Relaxed structures: WMo3N4

One point defect at a time was put into WMo3N4: N vacancy (next to 6 Mo); Mo vacancy (site 1 of 2); W vacancy. The perfect cell has 32 atoms. Its lattice was held, and the atoms relaxed.

A neutral N vacancy (next to 6 Mo) in WMo3N4 (P-3m1), 32-atom cell, relaxed in PBE (VASP):
{"group": "P3m1", "cell": {"a": 5.718, "c": 11.471}, "sites": [["Mo", "1a", 0, 0, 0.2473], ["Mo", "1a", 0, 0, 0.7514], ["Mo", "1a", 0, 0, 0.9984], ["Mo", "3d", 0.0003, 0.5001, 0.2484], ["Mo", "3d", 0.0005, 0.5003, 0.9995], ["Mo", "3d", 0.5004, 0.0008, 0.753], ["N", "1b", "1/3", "2/3", 0.6354], ["N", "1c", "2/3", "1/3", 0.1277], ["N", "1c", "2/3", "1/3", 0.3737], ["N", "3d", 0.1665, 0.333, 0.3703], ["N", "3d", 0.1675, 0.335, 0.127], ["N", "3d", 0.3306, 0.1653, 0.6279], ["N", "3d", 0.3351, 0.1675, 0.8715], ["W", "1a", 0, 0, 0.4998], ["W", "3d", 0.0034, 0.5017, 0.5007]]}
